Relaxed structures: SiO2

The crystal structure of SiO2 at 8 GPa was changed from Pa-3 to fluorite or Pbcn. The composition was held, and the atoms and the lattice relaxed at 8 GPa within each structure's symmetry.

SiO2 (Pa-3), at 8 GPa, relaxed in PBE (GPAW):
{"group": "Pa-3", "cell": {"a": 4.466}, "sites": [["O", "8c", 0.1557, 0.6557, 0.8443], ["Si", "4a", 0, 0, 0]]}

SiO2 (Fm-3m), at 8 GPa, relaxed in PBE (GPAW):
{"group": "Fm-3m", "cell": {"a": 4.551}, "sites": [["O", "8c", 0.25, 0.25, 0.25], ["Si", "4a", 0, 0, 0]]}

SiO2 (Pbcn), at 8 GPa, relaxed in PBE (GPAW):
{"group": "Pbcn", "cell": {"a": 4.088, "b": 5.057, "c": 4.511}, "sites": [["O", "8d", 0.2324, 0.1168, 0.4198], ["Si", "4c", 0, 0.1523, 0.75]]}
